Orthorhombic TiNbGe from first principles

TiNbGe was derived from TiMoGe (Pmmn) by replacing Mo by Nb.

How was it computed?
Structure relaxed by PBEsol in a DFT program. Relaxed separately: the machine-learned potential PET-OMAD-S.

Computing times, on virtual CPUs of a shared Intel Xeon server
Method | k-points | One run
PBEsol | 12×10×6 | 85 s on 1 CPU
r2SCAN | 12×10×6 | 1.7 min on 1 CPU
HSE06 | 10×8×5 | 73 s on 6 CPUs
PET-OMAD-S | n/a | under 1 s on 1 CPU
One run is the wall time to compute the 6-atom cell from scratch, at fixed geometry with those k-points, plus any analysis of its bands, orbitals and charges, which differs between methods.

The plasma energy is the unscreened one, from the bands' slopes on the Fermi surface, which was sampled on a fine grid of its own, and not on the k-mesh. It is not the plasmon's energy, which is shifted by transitions between bands. Among metals that have been measured, Drude fits to optical data mostly come within 10% of such values for simple and noble metals. They are up to about 40% lower for transition metals and their compounds, and lower still for strongly correlated ones. The mean over directions is a root mean square. The resistivity is only the part that phonons cause in a perfect, ordered crystal, by the Boltzmann equation with harmonic phonons and no thermal expansion. In tests, half of 74 compounds measured 1.1 to 2 times r2SCAN's value, or 1.2 to 2.1 times PBEsol's, in part from their defects. A quarter measured more, carbides often several times as much, and a few about a third less than was computed. The mean over directions is the inverse of the mean conductivity, and is near a polycrystal's value.

Where are the atoms?
The crystal is orthorhombic (Pmmn). Its primitive cell in JSON:
{"lattice_angstrom": [[3.5207, 0.0, 0.0], [0.0, 3.9277, 0.0], [0.0, 0.0, 7.1972]], "species": ["Ti", "Ti", "Ge", "Ge", "Nb", "Nb"], "fractional": [[0.0, 0.0, 0.1402], [0.5, 0.5, 0.8598], [0.0, 0.0, 0.7802], [0.5, 0.5, 0.2198], [0.0, 0.5, 0.5078], [0.5, 0.0, 0.4922]]}

What is known of its stability?
At 0 K, PBEsol finds no imaginary vibration in a supercell of 144 atoms.

What does the calculation predict?
Method | Formation energy (eV/atom) | Volume per atom (Å³) | Resistivity from phonons at 300 K (mean over directions), in μΩ cm | Drude plasma energy (mean over directions), in eV
PBEsol | −0.556 | 16.59 | 27.8 | 3.93
PET-OMAD-S | −0.549 | 16.54 | n/a | n/a

It has no band gap in PBEsol, and the states at the Fermi level are mainly Ti d and Nb d. It has none in HSE06 either.